Relaxed structures: SnSe2

In SnSe2, every Sn atom was replaced by Ge, Hf or Pt. Each began in the structure of SnSe2, and the atoms and the lattice relaxed within its symmetry.

SnSe2 (P-3m1), relaxed in vdW-DF-C09 (SIESTA):
{"group": "P-3m1", "cell": {"a": 3.885, "c": 5.84}, "sites": [["Se", "2d", "1/3", "2/3", 0.2751], ["Sn", "1a", 0, 0, 0]]}

GeSe2 (P-3m1), relaxed in rev-vdW-DF2 (VASP):
{"group": "P-3m1", "cell": {"a": 3.622, "c": 6.057}, "sites": [["Ge", "1a", 0, 0, 0], ["Se", "2d", "1/3", "2/3", 0.2523]]}

GeSe2 (P-3m1), relaxed in vdW-DF-C09 (SIESTA):
{"group": "P-3m1", "cell": {"a": 3.663, "c": 5.726}, "sites": [["Ge", "1a", 0, 0, 0], ["Se", "2d", "1/3", "2/3", 0.2668]]}

HfSe2 (P-3m1), relaxed in vdW-DF-C09 (SIESTA):
{"group": "P-3m1", "cell": {"a": 3.712, "c": 6.028}, "sites": [["Hf", "1a", 0, 0, 0], ["Se", "2d", "1/3", "2/3", 0.2619]]}

PtSe2 (P-3m1), relaxed in rev-vdW-DF2 (VASP):
{"group": "P-3m1", "cell": {"a": 3.785, "c": 4.976}, "sites": [["Pt", "1a", 0, 0, 0], ["Se", "2d", "1/3", "2/3", 0.26]]}

PtSe2 (P-3m1), relaxed in vdW-DF-C09 (SIESTA):
{"group": "P-3m1", "cell": {"a": 3.749, "c": 5.009}, "sites": [["Pt", "1a", 0, 0, 0], ["Se", "2d", "1/3", "2/3", 0.2638]]}

GeSe2 (P-3m1), held on the lattice of SnSe2, relaxed in rev-vdW-DF2 (VASP):
{"group": "P-3m1", "cell": {"a": 3.866, "c": 6.091}, "sites": [["Ge", "1a", 0, 0, 0], ["Se", "2d", "1/3", "2/3", 0.2421]]}

GeSe2 (P-3m1), held on the lattice of SnSe2, relaxed in vdW-DF-C09 (SIESTA):
{"group": "P-3m1", "cell": {"a": 3.884, "c": 5.847}, "sites": [["Ge", "1a", 0, 0, 0], ["Se", "2d", "1/3", "2/3", 0.2547]]}
